Relaxed structures: CrMo3Ru2

Biaxial strain was applied to CrMo3Ru2 in the (11-20) plane. Positive strain is tensile. Indices refer to the conventional cell of the ordered crystal (R-3m). On the cubic axes of the simpler crystal in which Mo and Cr aren't told apart, (11-20) is of the type {110}. The atoms and the rest of the lattice relaxed, so that the only stress is the imposed one.

CrMo3Ru2 (R-3m), relaxed in AM05 (VASP):
{"group": "R-3m", "cell": {"a": 5.005, "c": 11.841}, "sites": [["Cr", "3b", 0, 0, 0.5], ["Mo", "9e", 0, 0.5, 0], ["Ru", "6c", 0, 0, 0.126]]}

CrMo3Ru2 (R-3m), relaxed in TM (VASP):
{"group": "R-3m", "cell": {"a": 5.045, "c": 11.918}, "sites": [["Cr", "3a", 0, 0, 0], ["Mo", "9d", 0, 0.5, 0.5], ["Ru", "6c", 0, 0, 0.374]]}

CrMo3Ru2 (R-3m), relaxed in r2SCAN+SOC (our DFT code):
{"group": "R-3m", "cell": {"a": 5.045, "c": 11.934}, "sites": [["Cr", "3a", 0, 0, 0], ["Mo", "9d", 0, 0.5, 0.5], ["Ru", "6c", 0, 0, 0.3737]]}

CrMo3Ru2 (R-3m), relaxed in HISS (our DFT code):
{"group": "R-3m", "cell": {"a": 5.013, "c": 11.766}, "sites": [["Cr", "3a", 0, 0, 0], ["Mo", "9d", 0, 0.5, 0.5], ["Ru", "6c", 0, 0, 0.3734]]}

CrMo3Ru2 (R-3m), relaxed in vdW-DF2 (SIESTA):
{"group": "R-3m", "cell": {"a": 5.208, "c": 12.257}, "sites": [["Cr", "3a", 0, 0, 0], ["Mo", "9d", 0, 0.5, 0.5], ["Ru", "6c", 0, 0, 0.3736]]}

CrMo3Ru2 (R-3m), -2.4% biaxial strain in the (11-20) plane, relaxed in r2SCAN (our DFT code):
{"group": "C2/m", "cell": {"a": 8.269, "b": 5.156, "c": 4.812, "beta": 123.68}, "sites": [["Cr", "2c", 0, 0, 0.5], ["Mo", "2a", 0, 0, 0], ["Mo", "4f", 0.25, 0.25, 0.5], ["Ru", "4i", 0.1282, 0.5, 0.8776]]}

CrMo3Ru2 (R-3m), -2.4% biaxial strain in the (11-20) plane, relaxed in PBEsol (our DFT code):
{"group": "C2/m", "cell": {"a": 8.228, "b": 5.128, "c": 4.787, "beta": 123.72}, "sites": [["Cr", "2c", 0, 0, 0.5], ["Mo", "2a", 0, 0, 0], ["Mo", "4f", 0.25, 0.25, 0.5], ["Ru", "4i", 0.1273, 0.5, 0.8769]]}

CrMo3Ru2 (R-3m), -2.4% biaxial strain in the (11-20) plane, relaxed in TM (VASP):
{"group": "C2/m", "cell": {"a": 8.26, "b": 5.155, "c": 4.808, "beta": 123.63}, "sites": [["Cr", "2c", 0, 0, 0.5], ["Mo", "2a", 0, 0, 0], ["Mo", "4f", 0.25, 0.25, 0.5], ["Ru", "4i", 0.1274, 0.5, 0.8771]]}

CrMo3Ru2 (R-3m), -2.4% biaxial strain in the (11-20) plane, relaxed in r2SCAN+SOC (our DFT code):
{"group": "C2/m", "cell": {"a": 8.268, "b": 5.157, "c": 4.812, "beta": 123.67}, "sites": [["Cr", "2c", 0, 0, 0.5], ["Mo", "2a", 0, 0, 0], ["Mo", "4f", 0.25, 0.25, 0.5], ["Ru", "4i", 0.1282, 0.5, 0.8775]]}

CrMo3Ru2 (R-3m), -2.4% biaxial strain in the (11-20) plane, relaxed in HSE06 (our DFT code):
{"group": "C2/m", "cell": {"a": 8.205, "b": 5.136, "c": 4.778, "beta": 123.54}, "sites": [["Cr", "2c", 0, 0, 0.5], ["Mo", "2a", 0, 0, 0], ["Mo", "4f", 0.25, 0.25, 0.5], ["Ru", "4i", 0.1293, 0.5, 0.8788]]}

CrMo3Ru2 (R-3m), -2.4% biaxial strain in the (11-20) plane, relaxed in HISS (our DFT code):
{"group": "C2/m", "cell": {"a": 8.162, "b": 5.125, "c": 4.758, "beta": 123.32}, "sites": [["Cr", "2c", 0, 0, 0.5], ["Mo", "2a", 0, 0, 0], ["Mo", "4f", 0.25, 0.25, 0.5], ["Ru", "4i", 0.1298, 0.5, 0.8786]]}

CrMo3Ru2 (R-3m), -2.4% biaxial strain in the (11-20) plane, relaxed in vdW-DF2 (SIESTA):
{"group": "C2/m", "cell": {"a": 8.498, "b": 5.329, "c": 4.951, "beta": 123.45}, "sites": [["Cr", "2c", 0, 0, 0.5], ["Mo", "2a", 0, 0, 0], ["Mo", "4f", 0.25, 0.25, 0.5], ["Ru", "4i", 0.1283, 0.5, 0.8777]]}

CrMo3Ru2 (R-3m), -1.2% biaxial strain in the (11-20) plane, relaxed in r2SCAN (our DFT code):
{"group": "C2/m", "cell": {"a": 8.37, "b": 5.097, "c": 4.871, "beta": 123.68}, "sites": [["Cr", "2c", 0, 0, 0.5], ["Mo", "2a", 0, 0, 0], ["Mo", "4f", 0.25, 0.25, 0.5], ["Ru", "4i", 0.1275, 0.5, 0.8758]]}

CrMo3Ru2 (R-3m), -1.2% biaxial strain in the (11-20) plane, relaxed in PBEsol (our DFT code):
{"group": "C2/m", "cell": {"a": 8.329, "b": 5.069, "c": 4.846, "beta": 123.72}, "sites": [["Cr", "2c", 0, 0, 0.5], ["Mo", "2a", 0, 0, 0], ["Mo", "4f", 0.25, 0.25, 0.5], ["Ru", "4i", 0.1268, 0.5, 0.8757]]}

CrMo3Ru2 (R-3m), -1.2% biaxial strain in the (11-20) plane, relaxed in TM (VASP):
{"group": "C2/m", "cell": {"a": 8.361, "b": 5.097, "c": 4.867, "beta": 123.63}, "sites": [["Cr", "2c", 0, 0, 0.5], ["Mo", "2a", 0, 0, 0], ["Mo", "4f", 0.25, 0.25, 0.5], ["Ru", "4i", 0.1269, 0.5, 0.8757]]}

CrMo3Ru2 (R-3m), -1.2% biaxial strain in the (11-20) plane, relaxed in r2SCAN+SOC (our DFT code):
{"group": "C2/m", "cell": {"a": 8.37, "b": 5.098, "c": 4.871, "beta": 123.67}, "sites": [["Cr", "2c", 0, 0, 0.5], ["Mo", "2a", 0, 0, 0], ["Mo", "4f", 0.25, 0.25, 0.5], ["Ru", "4i", 0.1274, 0.5, 0.8758]]}

CrMo3Ru2 (R-3m), -1.2% biaxial strain in the (11-20) plane, relaxed in HSE06 (our DFT code):
{"group": "C2/m", "cell": {"a": 8.306, "b": 5.077, "c": 4.837, "beta": 123.54}, "sites": [["Cr", "2c", 0, 0, 0.5], ["Mo", "2a", 0, 0, 0], ["Mo", "4f", 0.25, 0.25, 0.5], ["Ru", "4i", 0.1279, 0.5, 0.8765]]}

CrMo3Ru2 (R-3m), -1.2% biaxial strain in the (11-20) plane, relaxed in HISS (our DFT code):
{"group": "C2/m", "cell": {"a": 8.262, "b": 5.067, "c": 4.817, "beta": 123.32}, "sites": [["Cr", "2c", 0, 0, 0.5], ["Mo", "2a", 0, 0, 0], ["Mo", "4f", 0.25, 0.25, 0.5], ["Ru", "4i", 0.1284, 0.5, 0.8761]]}

CrMo3Ru2 (R-3m), -1.2% biaxial strain in the (11-20) plane, relaxed in vdW-DF2 (SIESTA):
{"group": "C2/m", "cell": {"a": 8.602, "b": 5.265, "c": 5.012, "beta": 123.45}, "sites": [["Cr", "2c", 0, 0, 0.5], ["Mo", "2a", 0, 0, 0], ["Mo", "4f", 0.25, 0.25, 0.5], ["Ru", "4i", 0.1275, 0.5, 0.8758]]}

CrMo3Ru2 (R-3m), +1.2% biaxial strain in the (11-20) plane, relaxed in r2SCAN (our DFT code):
{"group": "C2/m", "cell": {"a": 8.574, "b": 4.996, "c": 4.989, "beta": 123.68}, "sites": [["Cr", "2c", 0, 0, 0.5], ["Mo", "2a", 0, 0, 0], ["Mo", "4f", 0.25, 0.25, 0.5], ["Ru", "4i", 0.1248, 0.5, 0.871]]}

CrMo3Ru2 (R-3m), +1.2% biaxial strain in the (11-20) plane, relaxed in PBEsol (our DFT code):
{"group": "C2/m", "cell": {"a": 8.531, "b": 4.968, "c": 4.964, "beta": 123.72}, "sites": [["Cr", "2b", 0, 0.5, 0], ["Mo", "2d", 0, 0.5, 0.5], ["Mo", "4e", 0.25, 0.25, 0], ["Ru", "4i", 0.1249, 0, 0.3719]]}

CrMo3Ru2 (R-3m), +1.2% biaxial strain in the (11-20) plane, relaxed in TM (VASP):
{"group": "C2/m", "cell": {"a": 8.564, "b": 4.998, "c": 4.985, "beta": 123.63}, "sites": [["Cr", "2b", 0, 0.5, 0], ["Mo", "2d", 0, 0.5, 0.5], ["Mo", "4e", 0.25, 0.25, 0], ["Ru", "4i", 0.1249, 0, 0.3718]]}

CrMo3Ru2 (R-3m), +1.2% biaxial strain in the (11-20) plane, relaxed in r2SCAN+SOC (our DFT code):
{"group": "C2/m", "cell": {"a": 8.573, "b": 4.997, "c": 4.989, "beta": 123.67}, "sites": [["Cr", "2b", 0, 0.5, 0], ["Mo", "2d", 0, 0.5, 0.5], ["Mo", "4e", 0.25, 0.25, 0], ["Ru", "4i", 0.1248, 0, 0.371]]}

CrMo3Ru2 (R-3m), +1.2% biaxial strain in the (11-20) plane, relaxed in HSE06 (our DFT code):
{"group": "C2/m", "cell": {"a": 8.508, "b": 4.973, "c": 4.954, "beta": 123.54}, "sites": [["Cr", "2b", 0, 0.5, 0], ["Mo", "2d", 0, 0.5, 0.5], ["Mo", "4e", 0.25, 0.25, 0], ["Ru", "4i", 0.1243, 0, 0.3706]]}

CrMo3Ru2 (R-3m), +1.2% biaxial strain in the (11-20) plane, relaxed in HISS (our DFT code):
{"group": "C2/m", "cell": {"a": 8.463, "b": 4.963, "c": 4.934, "beta": 123.32}, "sites": [["Cr", "2b", 0, 0.5, 0], ["Mo", "2d", 0, 0.5, 0.5], ["Mo", "4e", 0.25, 0.25, 0], ["Ru", "4i", 0.1243, 0, 0.3703]]}

CrMo3Ru2 (R-3m), +1.2% biaxial strain in the (11-20) plane, relaxed in vdW-DF2 (SIESTA):
{"group": "C2/m", "cell": {"a": 8.811, "b": 5.155, "c": 5.133, "beta": 123.45}, "sites": [["Cr", "2b", 0, 0.5, 0], ["Mo", "2d", 0, 0.5, 0.5], ["Mo", "4e", 0.25, 0.25, 0], ["Ru", "4i", 0.1248, 0, 0.3707]]}

CrMo3Ru2 (R-3m), +2.4% biaxial strain in the (11-20) plane, relaxed in r2SCAN (our DFT code):
{"group": "C2/m", "cell": {"a": 8.675, "b": 4.951, "c": 5.048, "beta": 123.68}, "sites": [["Cr", "2c", 0, 0, 0.5], ["Mo", "2a", 0, 0, 0], ["Mo", "4f", 0.25, 0.25, 0.5], ["Ru", "4i", 0.1228, 0.5, 0.8677]]}

CrMo3Ru2 (R-3m), +2.4% biaxial strain in the (11-20) plane, relaxed in PBEsol (our DFT code):
{"group": "C2/m", "cell": {"a": 8.632, "b": 4.924, "c": 5.022, "beta": 123.72}, "sites": [["Cr", "2c", 0, 0, 0.5], ["Mo", "2a", 0, 0, 0], ["Mo", "4f", 0.25, 0.25, 0.5], ["Ru", "4i", 0.1234, 0.5, 0.8692]]}

CrMo3Ru2 (R-3m), +2.4% biaxial strain in the (11-20) plane, relaxed in AM05 (VASP):
{"group": "C2/m", "cell": {"a": 8.608, "b": 4.914, "c": 5.009, "beta": 123.68}, "sites": [["Cr", "2c", 0, 0, 0.5], ["Mo", "2a", 0, 0, 0], ["Mo", "4f", 0.25, 0.25, 0.5], ["Ru", "4i", 0.1235, 0.5, 0.8694]]}

CrMo3Ru2 (R-3m), +2.4% biaxial strain in the (11-20) plane, relaxed in TM (VASP):
{"group": "C2/m", "cell": {"a": 8.666, "b": 4.954, "c": 5.044, "beta": 123.63}, "sites": [["Cr", "2c", 0, 0, 0.5], ["Mo", "2a", 0, 0, 0], ["Mo", "4f", 0.25, 0.25, 0.5], ["Ru", "4i", 0.1234, 0.5, 0.8692]]}

CrMo3Ru2 (R-3m), +2.4% biaxial strain in the (11-20) plane, relaxed in r2SCAN+SOC (our DFT code):
{"group": "C2/m", "cell": {"a": 8.675, "b": 4.952, "c": 5.049, "beta": 123.67}, "sites": [["Cr", "2c", 0, 0, 0.5], ["Mo", "2a", 0, 0, 0], ["Mo", "4f", 0.25, 0.25, 0.5], ["Ru", "4i", 0.1228, 0.5, 0.8677]]}

CrMo3Ru2 (R-3m), +2.4% biaxial strain in the (11-20) plane, relaxed in HSE06 (our DFT code):
{"group": "C2/m", "cell": {"a": 8.608, "b": 4.927, "c": 5.013, "beta": 123.54}, "sites": [["Cr", "2c", 0, 0, 0.5], ["Mo", "2a", 0, 0, 0], ["Mo", "4f", 0.25, 0.25, 0.5], ["Ru", "4i", 0.1218, 0.5, 0.867]]}

CrMo3Ru2 (R-3m), +2.4% biaxial strain in the (11-20) plane, relaxed in HISS (our DFT code):
{"group": "C2/m", "cell": {"a": 8.563, "b": 4.915, "c": 4.992, "beta": 123.32}, "sites": [["Cr", "2c", 0, 0, 0.5], ["Mo", "2a", 0, 0, 0], ["Mo", "4f", 0.25, 0.25, 0.5], ["Ru", "4i", 0.1214, 0.5, 0.8669]]}

CrMo3Ru2 (R-3m), +2.4% biaxial strain in the (11-20) plane, relaxed in vdW-DF2 (SIESTA):
{"group": "C2/m", "cell": {"a": 8.916, "b": 5.107, "c": 5.194, "beta": 123.45}, "sites": [["Cr", "2c", 0, 0, 0.5], ["Mo", "2a", 0, 0, 0], ["Mo", "4f", 0.25, 0.25, 0.5], ["Ru", "4i", 0.1227, 0.5, 0.867]]}

CrMo3Ru2 (R-3m), +2.4% biaxial strain in the (11-20) plane, other dimensions held, relaxed in r2SCAN (our DFT code):
{"group": "C2/m", "cell": {"a": 8.675, "b": 5.045, "c": 5.048, "beta": 123.68}, "sites": [["Cr", "2b", 0, 0.5, 0], ["Mo", "2d", 0, 0.5, 0.5], ["Mo", "4e", 0.25, 0.25, 0], ["Ru", "4i", 0.1243, 0, 0.3698]]}

CrMo3Ru2 (R-3m), +2.4% biaxial strain in the (11-20) plane, other dimensions held, relaxed in PBEsol (our DFT code):
{"group": "C2/m", "cell": {"a": 8.632, "b": 5.016, "c": 5.022, "beta": 123.72}, "sites": [["Cr", "2c", 0, 0, 0.5], ["Mo", "2a", 0, 0, 0], ["Mo", "4f", 0.25, 0.25, 0.5], ["Ru", "4i", 0.1245, 0.5, 0.871]]}

CrMo3Ru2 (R-3m), +2.4% biaxial strain in the (11-20) plane, other dimensions held, relaxed in TM (VASP):
{"group": "C2/m", "cell": {"a": 8.666, "b": 5.045, "c": 5.044, "beta": 123.63}, "sites": [["Cr", "2b", 0, 0.5, 0], ["Mo", "2d", 0, 0.5, 0.5], ["Mo", "4e", 0.25, 0.25, 0], ["Ru", "4i", 0.1245, 0, 0.371]]}

CrMo3Ru2 (R-3m), +2.4% biaxial strain in the (11-20) plane, other dimensions held, relaxed in r2SCAN+SOC (our DFT code):
{"group": "C2/m", "cell": {"a": 8.675, "b": 5.046, "c": 5.049, "beta": 123.67}, "sites": [["Cr", "2b", 0, 0.5, 0], ["Mo", "2d", 0, 0.5, 0.5], ["Mo", "4e", 0.25, 0.25, 0], ["Ru", "4i", 0.1243, 0, 0.3698]]}

CrMo3Ru2 (R-3m), +2.4% biaxial strain in the (11-20) plane, other dimensions held, relaxed in HSE06 (our DFT code):
{"group": "C2/m", "cell": {"a": 8.608, "b": 5.019, "c": 5.013, "beta": 123.54}, "sites": [["Cr", "2b", 0, 0.5, 0], ["Mo", "2d", 0, 0.5, 0.5], ["Mo", "4e", 0.25, 0.25, 0], ["Ru", "4i", 0.1237, 0, 0.3692]]}

CrMo3Ru2 (R-3m), +2.4% biaxial strain in the (11-20) plane, other dimensions held, relaxed in HISS (our DFT code):
{"group": "C2/m", "cell": {"a": 8.563, "b": 5.014, "c": 4.992, "beta": 123.32}, "sites": [["Cr", "2b", 0, 0.5, 0], ["Mo", "2d", 0, 0.5, 0.5], ["Mo", "4e", 0.25, 0.25, 0], ["Ru", "4i", 0.1238, 0, 0.3691]]}

CrMo3Ru2 (R-3m), +2.4% biaxial strain in the (11-20) plane, other dimensions held, relaxed in vdW-DF2 (SIESTA):
{"group": "C2/m", "cell": {"a": 8.916, "b": 5.208, "c": 5.194, "beta": 123.45}, "sites": [["Cr", "2b", 0, 0.5, 0], ["Mo", "2d", 0, 0.5, 0.5], ["Mo", "4e", 0.25, 0.25, 0], ["Ru", "4i", 0.1242, 0, 0.3693]]}
